Relaxed structures: Ni3In

The amount of Ru in Ni3In was varied, by putting it in place of one In atom in cells of 32 and 16 atoms. In each cell the atoms and the lattice relaxed.

Ni3In (Pm-3m), spin-polarized, relaxed in HSEsol (doubtful):
{"group": "Pm-3m", "cell": {"a": 3.678}, "sites": [["In", "1a", 0, 0, 0], ["Ni", "3c", 0, 0.5, 0.5]]}

Ru substituting for In in Ni3In (Pm-3m), 12.5% Ru, spin-polarized, relaxed in PBEsol:
{"group": "Pm-3m", "cell": {"a": 7.326}, "sites": [["In", "1b", 0.5, 0.5, 0.5], ["In", "3c", 0, 0.5, 0.5], ["In", "3d", 0, 0, 0.5], ["Ni", "12i", 0, 0.242, 0.242], ["Ni", "12j", 0.2494, 0.2494, 0.5], ["Ru", "1a", 0, 0, 0]]}

Ru substituting for In in Ni3In (Pm-3m), 12.5% Ru, spin-polarized, relaxed in r2SCAN (doubtful):
{"group": "Pm-3m", "cell": {"a": 7.368}, "sites": [["In", "1b", 0.5, 0.5, 0.5], ["In", "3c", 0, 0.5, 0.5], ["In", "3d", 0, 0, 0.5], ["Ni", "12i", 0, 0.2439, 0.2439], ["Ni", "12j", 0.2494, 0.2494, 0.5], ["Ru", "1a", 0, 0, 0]]}

Ru substituting for In in Ni3In (Pm-3m), 25% Ru, spin-polarized, relaxed in PBEsol:
{"group": "Im-3m", "cell": {"a": 7.295}, "sites": [["In", "6b", 0, 0, 0.5], ["Ni", "24h", 0, 0.2437, 0.2437], ["Ru", "2a", 0, 0, 0]]}

Ru substituting for In in Ni3In (Pm-3m), 25% Ru, spin-polarized, relaxed in r2SCAN (doubtful):
{"group": "Im-3m", "cell": {"a": 7.339}, "sites": [["In", "6b", 0, 0, 0.5], ["Ni", "24h", 0, 0.2446, 0.2446], ["Ru", "2a", 0, 0, 0]]}

Ru substituting for In in Ni3In (Pm-3m), 25% Ru, spin-polarized, relaxed in HSEsol (doubtful):
{"group": "Im-3m", "cell": {"a": 7.317}, "sites": [["In", "6b", 0, 0, 0.5], ["Ni", "24h", 0, 0.2452, 0.2452], ["Ru", "2a", 0, 0, 0]]}

Ru substituting for In in Ni3In (Pm-3m), 25% Ru, spin-polarized, relaxed in HSE06 (doubtful):
{"group": "Im-3m", "cell": {"a": 7.417}, "sites": [["In", "6b", 0, 0, 0.5], ["Ni", "24h", 0, 0.2444, 0.2444], ["Ru", "2a", 0, 0, 0]]}
